Relaxed structures: HgZn4Se2Te3

A uniaxial stress strained HgZn4Se2Te3 along [11-20]. Positive strain is tensile. Indices refer to the conventional cell of the ordered crystal (R3m). The atoms and the rest of the lattice relaxed, so that the only stress is the imposed one.

HgZn4Se2Te3 (R3m), relaxed in r2SCAN:
{"group": "R3m", "cell": {"a": 4.258, "c": 52.522}, "sites": [["Hg", "3a", 0, 0, 0.9061], ["Se", "3a", 0, 0, 0.3496], ["Se", "3a", 0, 0, 0.9564], ["Te", "3a", 0, 0, 0.1477], ["Te", "3a", 0, 0, 0.5485], ["Te", "3a", 0, 0, 0.7466], ["Zn", "3a", 0, 0, 0.0975], ["Zn", "3a", 0, 0, 0.3027], ["Zn", "3a", 0, 0, 0.4985], ["Zn", "3a", 0, 0, 0.6963]]}

HgZn4Se2Te3 (R3m), relaxed in r2SCAN+D4:
{"group": "R3m", "cell": {"a": 4.239, "c": 52.325}, "sites": [["Hg", "3a", 0, 0, 0.0938], ["Se", "3a", 0, 0, 0.0435], ["Se", "3a", 0, 0, 0.6504], ["Te", "3a", 0, 0, 0.2534], ["Te", "3a", 0, 0, 0.4515], ["Te", "3a", 0, 0, 0.8524], ["Zn", "3a", 0, 0, 0.3037], ["Zn", "3a", 0, 0, 0.5015], ["Zn", "3a", 0, 0, 0.6973], ["Zn", "3a", 0, 0, 0.9025]]}

HgZn4Se2Te3 (R3m), -2.4% uniaxial strain along [11-20], relaxed in r2SCAN:
{"group": "Cm", "cell": {"a": 7.442, "b": 4.156, "c": 17.796, "beta": 98.73}, "sites": [["Hg", "2a", 0.0997, 0, 0.2809], ["Se", "2a", 0.0409, 0, 0.1311], ["Se", "2a", 0.1488, 0.5, 0.9515], ["Te", "2a", 0.2523, 0, 0.7605], ["Te", "2a", 0.3505, 0.5, 0.5575], ["Te", "2a", 0.4528, 0, 0.355], ["Zn", "2a", 0.0022, 0.5, 0.5042], ["Zn", "2a", 0.1956, 0.5, 0.0914], ["Zn", "2a", 0.3032, 0, 0.9107], ["Zn", "2a", 0.404, 0.5, 0.7072]]}

HgZn4Se2Te3 (R3m), -2.4% uniaxial strain along [11-20], relaxed in PBEsol:
{"group": "Cm", "cell": {"a": 7.393, "b": 4.126, "c": 17.672, "beta": 98.74}, "sites": [["Hg", "2a", 0.0993, 0, 0.2806], ["Se", "2a", 0.0406, 0, 0.1312], ["Se", "2a", 0.1487, 0.5, 0.9514], ["Te", "2a", 0.2524, 0, 0.7605], ["Te", "2a", 0.3506, 0.5, 0.5574], ["Te", "2a", 0.4523, 0, 0.3549], ["Zn", "2a", 0.0024, 0.5, 0.5042], ["Zn", "2a", 0.1958, 0.5, 0.0916], ["Zn", "2a", 0.3036, 0, 0.911], ["Zn", "2a", 0.4043, 0.5, 0.7072]]}

HgZn4Se2Te3 (R3m), -1.2% uniaxial strain along [11-20], relaxed in r2SCAN:
{"group": "Cm", "cell": {"a": 7.409, "b": 4.207, "c": 17.738, "beta": 98.37}, "sites": [["Hg", "2a", 0.0966, 0, 0.2813], ["Se", "2a", 0.0423, 0, 0.1309], ["Se", "2a", 0.1496, 0.5, 0.9513], ["Te", "2a", 0.2529, 0, 0.7603], ["Te", "2a", 0.3514, 0.5, 0.5572], ["Te", "2a", 0.452, 0, 0.3547], ["Zn", "2a", 0.0019, 0.5, 0.5044], ["Zn", "2a", 0.1964, 0.5, 0.0916], ["Zn", "2a", 0.3034, 0, 0.9109], ["Zn", "2a", 0.4033, 0.5, 0.7073]]}

HgZn4Se2Te3 (R3m), -1.2% uniaxial strain along [11-20], relaxed in PBEsol:
{"group": "Cm", "cell": {"a": 7.36, "b": 4.176, "c": 17.612, "beta": 98.38}, "sites": [["Hg", "2a", 0.0965, 0, 0.2809], ["Se", "2a", 0.042, 0, 0.1311], ["Se", "2a", 0.1495, 0.5, 0.9512], ["Te", "2a", 0.253, 0, 0.7603], ["Te", "2a", 0.3516, 0.5, 0.5571], ["Te", "2a", 0.4516, 0, 0.3546], ["Zn", "2a", 0.0021, 0.5, 0.5044], ["Zn", "2a", 0.1964, 0.5, 0.0918], ["Zn", "2a", 0.3037, 0, 0.9112], ["Zn", "2a", 0.4036, 0.5, 0.7074]]}

HgZn4Se2Te3 (R3m), +1.2% uniaxial strain along [11-20], relaxed in r2SCAN:
{"group": "Cm", "cell": {"a": 7.341, "b": 4.309, "c": 17.62, "beta": 97.6}, "sites": [["Hg", "2a", 0.4088, 0.5, 0.718], ["Se", "2a", 0.3489, 0, 0.049], ["Se", "2a", 0.4552, 0.5, 0.8693], ["Te", "2a", 0.049, 0.5, 0.6458], ["Te", "2a", 0.1468, 0, 0.4433], ["Te", "2a", 0.2462, 0.5, 0.2402], ["Zn", "2a", 0.0983, 0, 0.2923], ["Zn", "2a", 0.1961, 0.5, 0.0888], ["Zn", "2a", 0.3019, 0, 0.9081], ["Zn", "2a", 0.4989, 0, 0.4954]]}

HgZn4Se2Te3 (R3m), +1.2% uniaxial strain along [11-20], relaxed in PBEsol:
{"group": "Cm", "cell": {"a": 7.283, "b": 4.278, "c": 17.497, "beta": 97.59}, "sites": [["Hg", "2a", 0.4084, 0.5, 0.7184], ["Se", "2a", 0.349, 0, 0.0491], ["Se", "2a", 0.4549, 0.5, 0.8692], ["Te", "2a", 0.0482, 0.5, 0.6459], ["Te", "2a", 0.1471, 0, 0.4434], ["Te", "2a", 0.2464, 0.5, 0.2402], ["Zn", "2a", 0.0986, 0, 0.2922], ["Zn", "2a", 0.1963, 0.5, 0.0885], ["Zn", "2a", 0.3019, 0, 0.9079], ["Zn", "2a", 0.4992, 0, 0.4953]]}

HgZn4Se2Te3 (R3m), +2.4% uniaxial strain along [11-20], relaxed in r2SCAN:
{"group": "Cm", "cell": {"a": 7.307, "b": 4.36, "c": 17.56, "beta": 97.19}, "sites": [["Hg", "2a", 0.4113, 0.5, 0.7176], ["Se", "2a", 0.3484, 0, 0.0491], ["Se", "2a", 0.454, 0.5, 0.8694], ["Te", "2a", 0.0493, 0.5, 0.6461], ["Te", "2a", 0.146, 0, 0.4435], ["Te", "2a", 0.2458, 0.5, 0.2404], ["Zn", "2a", 0.0991, 0, 0.2921], ["Zn", "2a", 0.1958, 0.5, 0.0887], ["Zn", "2a", 0.3011, 0, 0.9079], ["Zn", "2a", 0.4992, 0, 0.4952]]}

HgZn4Se2Te3 (R3m), +2.4% uniaxial strain along [11-20], relaxed in PBEsol:
{"group": "Cm", "cell": {"a": 7.249, "b": 4.329, "c": 17.435, "beta": 97.18}, "sites": [["Hg", "2a", 0.4102, 0.5, 0.718], ["Se", "2a", 0.3486, 0, 0.0492], ["Se", "2a", 0.4538, 0.5, 0.8693], ["Te", "2a", 0.0481, 0.5, 0.6462], ["Te", "2a", 0.1463, 0, 0.4436], ["Te", "2a", 0.2462, 0.5, 0.2404], ["Zn", "2a", 0.0996, 0, 0.2921], ["Zn", "2a", 0.1963, 0.5, 0.0883], ["Zn", "2a", 0.3013, 0, 0.9077], ["Zn", "2a", 0.4997, 0, 0.4952]]}

HgZn4Se2Te3 (R3m), +2.4% uniaxial strain along [11-20], relaxed in r2SCAN+D4:
{"group": "Cm", "cell": {"a": 7.273, "b": 4.341, "c": 17.492, "beta": 97.16}, "sites": [["Hg", "2a", 0.4118, 0.5, 0.7179], ["Se", "2a", 0.3483, 0, 0.0492], ["Se", "2a", 0.4537, 0.5, 0.8697], ["Te", "2a", 0.0496, 0.5, 0.6459], ["Te", "2a", 0.1458, 0, 0.4434], ["Te", "2a", 0.2458, 0.5, 0.2403], ["Zn", "2a", 0.0992, 0, 0.2921], ["Zn", "2a", 0.1959, 0.5, 0.0885], ["Zn", "2a", 0.301, 0, 0.9078], ["Zn", "2a", 0.4991, 0, 0.4951]]}

HgZn4Se2Te3 (R3m), +2.4% uniaxial strain along [11-20], other dimensions held, relaxed in r2SCAN:
{"group": "Cm", "cell": {"a": 7.376, "b": 4.36, "c": 17.678, "beta": 97.99}, "sites": [["Hg", "2a", 0.4097, 0.5, 0.7173], ["Se", "2a", 0.3484, 0, 0.049], ["Se", "2a", 0.4537, 0.5, 0.869], ["Te", "2a", 0.0483, 0.5, 0.6462], ["Te", "2a", 0.1473, 0, 0.4436], ["Te", "2a", 0.2461, 0.5, 0.2405], ["Zn", "2a", 0.0005, 0.5, 0.4953], ["Zn", "2a", 0.0993, 0, 0.2922], ["Zn", "2a", 0.1959, 0.5, 0.0888], ["Zn", "2a", 0.3008, 0, 0.908]]}

HgZn4Se2Te3 (R3m), +2.4% uniaxial strain along [11-20], other dimensions held, relaxed in PBEsol:
{"group": "Cm", "cell": {"a": 7.322, "b": 4.329, "c": 17.554, "beta": 97.99}, "sites": [["Hg", "2a", 0.4092, 0.5, 0.7176], ["Se", "2a", 0.3485, 0, 0.0491], ["Se", "2a", 0.4536, 0.5, 0.8689], ["Te", "2a", 0.0475, 0.5, 0.6463], ["Te", "2a", 0.1474, 0, 0.4438], ["Te", "2a", 0.2462, 0.5, 0.2406], ["Zn", "2a", 0.0006, 0.5, 0.4953], ["Zn", "2a", 0.0995, 0, 0.2922], ["Zn", "2a", 0.1963, 0.5, 0.0885], ["Zn", "2a", 0.3011, 0, 0.9077]]}
